Relaxed structures: PdSe2

Films of PdSe2 with (001) faces were cut to different thicknesses. Each has the bulk's composition, and bare surfaces. The in-plane lattice was held at the bulk's, and all atoms relaxed.

The (001) surface of PdSe2 (Pa-3), 6.3 Å film, relaxed in PBE (GPAW):
12
Lattice="6.2672 0 0 0 6.2672 0 0 0 17.5422" pbc="T T F"
Se 3.909 0.776 6.35
Se 5.492 3.91 6.35
Pd 3.152 3.121 7.008
Pd 6.249 6.255 7.008
Se 0.744 2.37 7.517
Se 2.39 5.503 7.517
Se 3.877 2.37 10.025
Se 5.523 5.503 10.025
Pd 0.018 3.121 10.535
Pd 3.116 6.255 10.535
Se 0.775 0.776 11.192
Se 2.358 3.91 11.192
